Relaxed structures: NbWB

Films of NbWB with (100) faces were cut to different thicknesses. Each has the bulk's composition, and bare surfaces. Indices refer to the conventional cell of the ordered crystal (Cmcm). The in-plane lattice was held at the bulk's, and all atoms relaxed.

The (100) surface of NbWB (Cmcm), 4.9 Å film, relaxed in r2SCAN:
18
Lattice="14.9504 0 0 0 3.1775 0 0 0 16.2427" pbc="T T F"
B 14.539 0.794 6.545
B 0.412 2.383 6.545
Nb 8.717 0.794 6.565
Nb 6.234 2.383 6.565
W 11.9 0.794 6.863
W 3.051 2.383 6.863
Nb 1.247 0.794 8.121
W 4.662 0.794 8.121
B 7.011 0.794 8.121
B 7.94 2.383 8.121
W 10.289 2.383 8.121
Nb 13.703 2.383 8.121
W 11.9 0.794 9.38
W 3.051 2.383 9.38
Nb 8.717 0.794 9.677
B 14.539 0.794 9.698
B 0.412 2.383 9.698
Nb 6.234 2.383 9.677

The (100) surface of NbWB (Cmcm), 4.9 Å film, relaxed in PBEsol:
18
Lattice="14.8698 0 0 0 3.1627 0 0 0 16.2427" pbc="T T F"
Nb 8.691 0.791 6.588
B 14.444 0.791 6.556
B 0.426 2.372 6.556
Nb 6.179 2.372 6.588
W 11.859 0.791 6.813
W 3.011 2.372 6.813
Nb 1.254 0.791 8.121
W 4.593 0.791 8.121
B 6.964 0.791 8.121
B 7.906 2.372 8.121
W 10.277 2.372 8.121
Nb 13.616 2.372 8.121
W 11.859 0.791 9.429
W 3.011 2.372 9.429
Nb 8.691 0.791 9.655
B 14.444 0.791 9.686
B 0.426 2.372 9.686
Nb 6.179 2.372 9.655

The (100) surface of NbWB (Cmcm), 6.5 Å film, relaxed in r2SCAN:
24
Lattice="14.9504 0 0 0 3.1775 0 0 0 17.8641" pbc="T T F"
B 14.533 0.794 6.521
B 0.417 2.383 6.521
Nb 8.695 0.794 6.578
Nb 6.256 2.383 6.578
W 11.865 0.794 6.73
W 3.085 2.383 6.73
Nb 1.294 0.794 8.054
W 4.522 0.794 8.063
B 6.984 0.794 8.139
B 7.967 2.383 8.139
W 10.429 2.383 8.063
Nb 13.656 2.383 8.054
B 14.459 0.794 9.725
B 0.492 2.383 9.725
Nb 8.769 0.794 9.81
W 11.997 0.794 9.801
W 2.953 2.383 9.801
Nb 6.181 2.383 9.81
W 4.39 0.794 11.134
W 10.56 2.383 11.134
Nb 1.219 0.794 11.286
B 7.058 0.794 11.344
B 7.893 2.383 11.344
Nb 13.731 2.383 11.286

The (100) surface of NbWB (Cmcm), 6.5 Å film, relaxed in PBEsol:
24
Lattice="14.8698 0 0 0 3.1627 0 0 0 17.8641" pbc="T T F"
Nb 8.654 0.791 6.579
B 14.441 0.791 6.555
B 0.429 2.372 6.555
Nb 6.216 2.372 6.579
W 11.825 0.791 6.736
W 3.045 2.372 6.736
Nb 1.285 0.791 8.083
W 4.497 0.791 8.064
B 6.944 0.791 8.126
B 7.926 2.372 8.126
W 10.373 2.372 8.064
Nb 13.585 2.372 8.083
B 14.379 0.791 9.738
B 0.491 2.372 9.738
Nb 8.72 0.791 9.781
W 11.932 0.791 9.8
W 2.938 2.372 9.8
Nb 6.15 2.372 9.781
W 4.39 0.791 11.128
W 10.48 2.372 11.128
Nb 1.219 0.791 11.285
B 7.006 0.791 11.309
B 7.864 2.372 11.309
Nb 13.651 2.372 11.285

The (100) surface of NbWB (Cmcm), 8.1 Å film, relaxed in r2SCAN:
30
Lattice="14.9504 0 0 0 3.1775 0 0 0 19.4855" pbc="T T F"
Nb 8.703 0.794 6.541
B 14.535 0.794 6.547
B 0.415 2.383 6.547
Nb 6.247 2.383 6.541
W 11.886 0.794 6.732
W 3.064 2.383 6.732
Nb 1.299 0.794 8.089
W 4.517 0.794 8.095
B 6.974 0.794 8.096
B 7.976 2.383 8.096
W 10.434 2.383 8.095
Nb 13.651 2.383 8.089
Nb 8.728 0.794 9.743
W 11.957 0.794 9.743
B 14.441 0.794 9.743
B 0.509 2.383 9.743
W 2.994 2.383 9.743
Nb 6.223 2.383 9.743
Nb 1.299 0.794 11.397
W 4.517 0.794 11.39
B 6.974 0.794 11.39
B 7.976 2.383 11.39
W 10.434 2.383 11.39
Nb 13.651 2.383 11.397
W 11.886 0.794 12.753
W 3.064 2.383 12.753
Nb 8.703 0.794 12.945
B 14.535 0.794 12.939
B 0.415 2.383 12.939
Nb 6.247 2.383 12.945

The (100) surface of NbWB (Cmcm), 8.1 Å film, relaxed in PBEsol:
30
Lattice="14.8698 0 0 0 3.1627 0 0 0 19.4855" pbc="T T F"
Nb 8.658 0.791 6.564
B 14.444 0.791 6.571
B 0.426 2.372 6.571
Nb 6.212 2.372 6.564
W 11.842 0.791 6.741
W 3.027 2.372 6.741
Nb 1.288 0.791 8.105
W 4.494 0.791 8.1
B 6.937 0.791 8.108
B 7.933 2.372 8.108
W 10.376 2.372 8.1
Nb 13.582 2.372 8.105
Nb 8.689 0.791 9.743
W 11.891 0.791 9.743
B 14.362 0.791 9.743
B 0.508 2.372 9.743
W 2.979 2.372 9.743
Nb 6.181 2.372 9.743
Nb 1.288 0.791 11.381
W 4.494 0.791 11.385
B 6.937 0.791 11.377
B 7.933 2.372 11.377
W 10.376 2.372 11.385
Nb 13.582 2.372 11.381
W 11.842 0.791 12.745
W 3.027 2.372 12.745
Nb 8.658 0.791 12.922
B 14.444 0.791 12.914
B 0.426 2.372 12.914
Nb 6.212 2.372 12.922

The (100) surface of NbWB (Cmcm), 9.7 Å film, relaxed in r2SCAN:
36
Lattice="14.9504 0 0 0 3.1775 0 0 0 21.1069" pbc="T T F"
Nb 8.69 0.794 6.541
B 14.529 0.794 6.546
B 0.421 2.383 6.546
Nb 6.26 2.383 6.541
W 11.874 0.794 6.716
W 3.076 2.383 6.716
Nb 1.31 0.794 8.072
W 4.514 0.794 8.077
B 6.973 0.794 8.103
B 7.978 2.383 8.103
W 10.436 2.383 8.077
Nb 13.641 2.383 8.072
B 14.445 0.794 9.728
B 0.505 2.383 9.728
Nb 8.741 0.794 9.756
W 11.957 0.794 9.778
W 2.993 2.383 9.778
Nb 6.209 2.383 9.756
W 4.482 0.794 11.329
W 10.469 2.383 11.329
Nb 1.266 0.794 11.351
B 6.97 0.794 11.379
B 7.98 2.383 11.379
Nb 13.684 2.383 11.351
Nb 8.785 0.794 13.035
W 11.989 0.794 13.03
B 14.448 0.794 13.004
B 0.502 2.383 13.004
W 2.961 2.383 13.03
Nb 6.166 2.383 13.035
W 4.399 0.794 14.391
W 10.552 2.383 14.391
Nb 1.215 0.794 14.566
B 7.054 0.794 14.561
B 7.897 2.383 14.561
Nb 13.735 2.383 14.566

The (100) surface of NbWB (Cmcm), 9.7 Å film, relaxed in PBEsol:
36
Lattice="14.8698 0 0 0 3.1627 0 0 0 21.1069" pbc="T T F"
Nb 8.647 0.791 6.561
B 14.439 0.791 6.581
B 0.431 2.372 6.581
Nb 6.222 2.372 6.561
W 11.833 0.791 6.729
W 3.036 2.372 6.729
Nb 1.296 0.791 8.103
W 4.488 0.791 8.086
B 6.935 0.791 8.112
B 7.935 2.372 8.112
W 10.382 2.372 8.086
Nb 13.573 2.372 8.103
Nb 8.698 0.791 9.749
B 14.366 0.791 9.745
B 0.504 2.372 9.745
Nb 6.172 2.372 9.749
W 11.893 0.791 9.778
W 2.977 2.372 9.778
W 4.458 0.791 11.328
W 10.412 2.372 11.328
Nb 1.263 0.791 11.357
B 6.931 0.791 11.362
B 7.939 2.372 11.362
Nb 13.607 2.372 11.357
Nb 8.731 0.791 13.004
W 11.923 0.791 13.021
B 14.37 0.791 12.995
B 0.5 2.372 12.995
W 2.947 2.372 13.021
Nb 6.138 2.372 13.004
W 4.399 0.791 14.378
W 10.471 2.372 14.378
Nb 1.212 0.791 14.546
B 7.004 0.791 14.526
B 7.866 2.372 14.526
Nb 13.657 2.372 14.546
